Computed properties of RbGeBi (P63mc)

This crystal was built from RbSnBi (P63mc) by replacing Sn by Ge.

r2SCAN: meta-GGA DFT (VASP), gave the structure
PBEsol: plane-wave DFT (VASP), relaxed for itself
SevenNet-0: machine-learned potential, relaxed for itself
N12: plane-wave DFT (VASP), relaxed for itself

Computing times, on virtual CPUs of a shared Intel Xeon server
Method | k-points | One run
r2SCAN (VASP) | 7×7×2 | not given
r2SCAN (GPAW) | 7×7×2 | 3.1 min on 2 CPUs
PBEsol (VASP) | 7×7×2 | not given
N12 (VASP) | 7×7×2 | not given
r2SCAN+D3(BJ) (VASP) | 7×7×2 | not given
SevenNet-0 | n/a | under 1 s on 1 CPU
One run is the wall time to compute the 6-atom cell from scratch, at fixed geometry with those k-points, plus any analysis of its bands, orbitals and charges, which differs between methods.

N12 is a nonseparable gradient functional of the Minnesota family, fitted to molecules and solids.

The crystal is hexagonal (P63mc). Its primitive cell in POSCAR format:
RbGeBi
1.0
4.3138 0 0
-2.1569 3.7358 0
0 0 13.5292
Rb Ge Bi
2 2 2
Direct
0.3333 0.6667 0.0083
0.6667 0.3333 0.5083
0 0 0.1977
0 0 0.6977
0.3333 0.6667 0.2977
0.6667 0.3333 0.7977

At 0 K, PBEsol finds no imaginary vibration at the zone centre.

Property | r2SCAN | PBEsol | SevenNet-0 | N12
Formation energy (eV/atom) | −0.230 | −0.161 | −0.184 | −0.082
Volume per atom (Å³) | 36.34 | 35.30 | 38.98 | 36.45
Bulk modulus (GPa) | 25 | 25 | 16 | 21
Shear modulus (GPa) | 15 | 13 | 8 | 12
Debye temperature from elasticity (K) | 163 | 154 | 121 | 145
Highest TO phonon at Γ (cm⁻¹) | n/a | 189 | 136 | 185